Relaxed structures: PbSe

One point defect at a time was put into PbSe: Pb vacancy; Se-on-Pb antisite; Se vacancy. The perfect cell has 32 atoms. Its lattice was held, and the atoms relaxed.

A neutral Se-on-Pb antisite in PbSe (Fm-3m), 32-atom cell, relaxed in PBE (Quantum ESPRESSO):
{"group": "I4mm", "cell": {"a": 12.425, "c": 12.425}, "sites": [["Pb", "2a", 0, 0, 0.4812], ["Pb", "4b", 0, 0.5, 0.4988], ["Pb", "8c", 0.2496, 0.2496, 0.9961], ["Pb", "8d", 0, 0.2495, 0.243], ["Pb", "8d", 0, 0.2545, 0.7462], ["Se", "2a", 0, 0, 0.2495], ["Se", "2a", 0, 0, 0.7758], ["Se", "2a", 0, 0, 0.9703], ["Se", "4b", 0, 0.5, 0.2532], ["Se", "8c", 0.2498, 0.2498, 0.2516], ["Se", "8d", 0, 0.2482, 0.5042], ["Se", "8d", 0, 0.2557, 0.0018]]}
